Tetragonal CdPbBi2 from first principles

CdPbBi2 was derived from CdSnBi2 (I-42d) by replacing Sn by Pb.

How was it computed?
The geometry is from r2SCAN (our DFT code, 500 eV cutoff) under symmetry constraints. Values from the hybrid HSE06 (our DFT code), PBEsol (our DFT code) and the machine-learned potential PET-OMAD-S follow a separate relaxation.

Computing times, on virtual CPUs of a shared AMD EPYC server
Method | k-points | One run
r2SCAN (our DFT code) | 7×7×7 | 2.5 min on 1 CPU
PBEsol (our DFT code) | 7×7×7 | 85 s on 1 CPU
SCAN (VASP) | 7×7×7 | not given
MS-B86bl (VASP) | 7×7×7 | not given
HSE06 (our DFT code) | 6×6×6 | 80 s on 12 CPUs
PET-OMAD-S | n/a | under 1 s on 1 CPU
One run is the wall time to compute the 8-atom cell from scratch, at fixed geometry with those k-points, plus any analysis of its bands, orbitals and charges, which differs between methods.

HSE06 tends to make a metal's bands too wide and its moments too large, so a GGA is often nearer to measurement. The density of states is a broadened average over interpolated bands, and can be 20% or more from the value at the Fermi level itself.

Where are the atoms?
The crystal is tetragonal (I-42d). Its primitive cell in extended XYZ format, in Å:
8
Lattice="-3.4127 3.4127 6.8413 3.4127 -3.4127 6.8413 3.4127 3.4127 -6.8413" pbc="T T T"
Cd 0 3.413 3.421
Cd 0 0 0
Pb 3.413 0 3.421
Pb 0 0 6.841
Bi 1.706 1.801 5.131
Bi 1.801 -1.706 8.552
Bi 1.706 1.611 -1.71
Bi 1.611 5.119 1.71

What is known of its stability?
At 0 K, r2SCAN finds no imaginary vibration at the zone centre, though PBEsol finds a vibration that is very soft or unstable. In r2SCAN it is unstable against its elements.

What does the calculation predict?
Property | r2SCAN | HSE06 | PBEsol | PET-OMAD-S
Formation energy (eV/atom) | 0.090 | 0.097 | 0.195 | 0.185
Volume per atom (Å³) | 39.84 | 39.72 | 38.94 | 38.96
Bulk modulus (GPa) | n/a | n/a | n/a | 34
Density of states within 0.4 eV of E_F (states/eV per atom) | 0.23 | 0.15 | 0.28 | n/a
Shear modulus (GPa) | n/a | n/a | n/a | 8
Debye temperature from elasticity (K) | n/a | n/a | n/a | 102

It has no band gap in r2SCAN, and the states at the Fermi level are mainly Bi p. It has none in HSE06 either.